Relaxed structures: Ta2NbN3

In Ta2NbN3, every N atom was replaced by C or P. Each began in the structure of Ta2NbN3, and the atoms and the lattice relaxed within its symmetry.

Ta2NbN3 (P-6), relaxed in revPBE (SIESTA):
{"group": "P-6", "cell": {"a": 5.257, "c": 2.934}, "sites": [["N", "3j", 0.0583, 0.337, 0], ["Nb", "1b", 0, 0, 0.5], ["Ta", "1d", "1/3", "2/3", 0.5], ["Ta", "1e", "2/3", "1/3", 0]]}

Ta2NbC3 (P-6), relaxed in PBEsol (VASP):
{"group": "P-6", "cell": {"a": 5.243, "c": 3.003}, "sites": [["C", "3j", 0.0752, 0.3334, 0], ["Nb", "1b", 0, 0, 0.5], ["Ta", "1d", "1/3", "2/3", 0.5], ["Ta", "1e", "2/3", "1/3", 0]]}

Ta2NbC3 (P-6), relaxed in r2SCAN (VASP):
{"group": "P-6", "cell": {"a": 5.297, "c": 3.008}, "sites": [["C", "3j", 0.0718, 0.3339, 0], ["Nb", "1b", 0, 0, 0.5], ["Ta", "1d", "1/3", "2/3", 0.5], ["Ta", "1e", "2/3", "1/3", 0]]}

Ta2NbC3 (P-6), relaxed in revPBE (SIESTA):
{"group": "P-6", "cell": {"a": 5.325, "c": 3.024}, "sites": [["C", "3j", 0.0711, 0.3343, 0], ["Nb", "1b", 0, 0, 0.5], ["Ta", "1d", "1/3", "2/3", 0.5], ["Ta", "1e", "2/3", "1/3", 0]]}

Ta2NbP3 (P-6), unstable to distortion according to a learned potential, relaxed in PBEsol (VASP):
{"group": "P-6", "cell": {"a": 6.151, "c": 3.213}, "sites": [["Nb", "1b", 0, 0, 0.5], ["P", "3j", 0.0543, 0.3337, 0], ["Ta", "1d", "1/3", "2/3", 0.5], ["Ta", "1e", "2/3", "1/3", 0]]}

Ta2NbP3 (P-6), unstable to distortion according to a learned potential, relaxed in r2SCAN (VASP):
{"group": "P-6", "cell": {"a": 6.196, "c": 3.233}, "sites": [["Nb", "1b", 0, 0, 0.5], ["P", "3j", 0.0528, 0.3345, 0], ["Ta", "1d", "1/3", "2/3", 0.5], ["Ta", "1e", "2/3", "1/3", 0]]}

Ta2NbP3 (P-6), unstable to distortion according to a learned potential, relaxed in revPBE (SIESTA):
{"group": "P-6", "cell": {"a": 6.238, "c": 3.256}, "sites": [["Nb", "1b", 0, 0, 0.5], ["P", "3j", 0.053, 0.3346, 0], ["Ta", "1d", "1/3", "2/3", 0.5], ["Ta", "1e", "2/3", "1/3", 0]]}

Ta2NbC3 (P-6), held on the lattice of Ta2NbN3, relaxed in PBEsol (VASP):
{"group": "P-6", "cell": {"a": 5.188, "c": 2.896}, "sites": [["C", "3j", 0.0726, 0.333, 0], ["Nb", "1b", 0, 0, 0.5], ["Ta", "1d", "1/3", "2/3", 0.5], ["Ta", "1e", "2/3", "1/3", 0]]}

Ta2NbC3 (P-6), held on the lattice of Ta2NbN3, relaxed in r2SCAN (VASP):
{"group": "P-6", "cell": {"a": 5.215, "c": 2.915}, "sites": [["C", "3j", 0.0719, 0.3335, 0], ["Nb", "1b", 0, 0, 0.5], ["Ta", "1d", "1/3", "2/3", 0.5], ["Ta", "1e", "2/3", "1/3", 0]]}

Ta2NbC3 (P-6), held on the lattice of Ta2NbN3, relaxed in revPBE (SIESTA):
{"group": "P-6", "cell": {"a": 5.257, "c": 2.934}, "sites": [["C", "3j", 0.0704, 0.3339, 0], ["Nb", "1b", 0, 0, 0.5], ["Ta", "1d", "1/3", "2/3", 0.5], ["Ta", "1e", "2/3", "1/3", 0]]}
